Computed properties of CaZnO2 (Pmmn)

CaZnO2 was modelled from MgZnO2 (Pmmn; itself made from MgO by substitution) by replacing Mg by Ca.

PBEsol: plane-wave DFT (VASP), gave the structure
HSE06@PBE: hybrid DFT (GPAW), at the PBEsol geometry
MACE-MPA-0: machine-learned potential, relaxed for itself
r2SCAN: meta-GGA DFT (VASP), at the PBEsol geometry

Computing times, on virtual CPUs of a shared Intel Xeon server
Method | k-points | One run
PBEsol (VASP) | 13×9×6 | not given
r2SCAN (VASP) | 13×9×6 | not given
HSE06@PBE (GPAW) | 7×5×4 | 8.6 min on 8 CPUs
MACE-MPA-0 | n/a | under 1 s on 1 CPU
One run is the wall time to compute the 8-atom cell from scratch, at fixed geometry with those k-points, plus any analysis of its bands, orbitals and charges, which differs between methods.

A machine-learned potential finds that this structure, once disturbed, distorts and gains at least 16 meV per atom.

Band gap (eV): PBEsol gives 2.40, HSE06@PBE gives 4.20, r2SCAN gives 3.10
Formation energy (eV/atom): PBEsol gives −2.197, MACE-MPA-0 gives −2.237
Volume per atom (Å³): PBEsol gives 11.58, MACE-MPA-0 gives 12.12
Harmonic-mean electron mass (m_e): PBEsol gives 0.306

In PBEsol the gap is indirect; the valence edge is mainly O p; the conduction edge is mainly Zn s and O s.

At 0 K, MACE-MPA-0 finds it unstable against strain.

The crystal is orthorhombic, Pmmn (No. 59, origin choice 1), with a = 3.173 Å, b = 4.651 Å, c = 6.281 Å. Its sites are O 2b (0, 1/2, 0.137), 2b (1/2, 0, 0.404); Ca 2a (0, 0, 0.142); Zn 2a (0, 0, 0.623). Ca has 6 O at 2.29 to 2.37 Å; Zn has 6 O at 2.10 to 2.33 Å.